Relaxed structures: Ni2AuAgSn4

In Ni2AuAgSn4, a fraction x of the Ni atoms was replaced by Co. Every composition used one cell of 8 atoms with 2 of these sites, and the atoms and the lattice relaxed.

Ni2AuAgSn4 (C2/m), relaxed in PBEsol (our DFT code):
{"group": "C2/m", "cell": {"a": 12.792, "b": 4.086, "c": 7.065, "beta": 123.47}, "sites": [["Ag", "2a", 0, 0, 0], ["Au", "2d", 0, 0.5, 0.5], ["Ni", "4i", 0.2493, 0, 0.2498], ["Sn", "4i", 0.1446, 0, 0.479], ["Sn", "4i", 0.1462, 0.5, 0.9791]]}

Ni2AuAgSn4 (C2/m), relaxed in BEEF-vdW (VASP):
{"group": "C2/m", "cell": {"a": 13.201, "b": 4.189, "c": 7.233, "beta": 123.16}, "sites": [["Ag", "2a", 0, 0, 0], ["Au", "2d", 0, 0.5, 0.5], ["Ni", "4i", 0.2491, 0, 0.2496], ["Sn", "4i", 0.147, 0, 0.4822], ["Sn", "4i", 0.1489, 0.5, 0.9813]]}

Ni2AuAgSn4 (C2/m), relaxed in HSE06 (our DFT code):
{"group": "C2/m", "cell": {"a": 12.947, "b": 4.07, "c": 7.091, "beta": 123.08}, "sites": [["Ag", "2a", 0, 0, 0], ["Au", "2d", 0, 0.5, 0.5], ["Ni", "4i", 0.2486, 0, 0.2478], ["Sn", "4i", 0.1465, 0, 0.8119], ["Sn", "4i", 0.1483, 0.5, 0.3182]]}

CoNiAuAgSn4 (Cm), relaxed in BEEF-vdW (VASP):
{"group": "Cm", "cell": {"a": 13.103, "b": 4.186, "c": 7.271, "beta": 123.7}, "sites": [["Ag", "2a", 0.4983, 0.5, 0.0001], ["Au", "2a", 0.0017, 0.5, 0.5008], ["Co", "2a", 0.25, 0, 0.2492], ["Ni", "2a", 0.2502, 0.5, 0.7504], ["Sn", "2a", 0.1484, 0, 0.8192], ["Sn", "2a", 0.151, 0.5, 0.3143], ["Sn", "2a", 0.3494, 0, 0.677], ["Sn", "2a", 0.351, 0.5, 0.1891]]}

CoNiAuAgSn4 (Cm), relaxed in HSE06 (our DFT code):
{"group": "Cm", "cell": {"a": 12.798, "b": 4.093, "c": 7.123, "beta": 123.63}, "sites": [["Ag", "2a", 0.0023, 0, 0.9998], ["Au", "2a", 0.4979, 0, 0.4992], ["Co", "2a", 0.2504, 0.5, 0.7514], ["Ni", "2a", 0.2495, 0, 0.2491], ["Sn", "2a", 0.1484, 0, 0.8096], ["Sn", "2a", 0.1502, 0.5, 0.3249], ["Sn", "2a", 0.3492, 0, 0.6852], ["Sn", "2a", 0.3522, 0.5, 0.1809]]}

Co2AuAgSn4 (C2/m), relaxed in PBEsol (our DFT code):
{"group": "C2/m", "cell": {"a": 12.748, "b": 4.064, "c": 7.04, "beta": 123.5}, "sites": [["Ag", "2a", 0, 0, 0], ["Au", "2d", 0, 0.5, 0.5], ["Co", "4i", 0.2499, 0.5, 0.7509], ["Sn", "4i", 0.1468, 0, 0.8135], ["Sn", "4i", 0.1491, 0.5, 0.316]]}

Co2AuAgSn4 (C2/m), relaxed in HSE06 (our DFT code):
{"group": "C2/m", "cell": {"a": 12.839, "b": 4.073, "c": 7.045, "beta": 123.1}, "sites": [["Ag", "2a", 0, 0, 0], ["Au", "2d", 0, 0.5, 0.5], ["Co", "4i", 0.2499, 0, 0.2489], ["Sn", "4i", 0.15, 0, 0.8158], ["Sn", "4i", 0.1527, 0.5, 0.321]]}
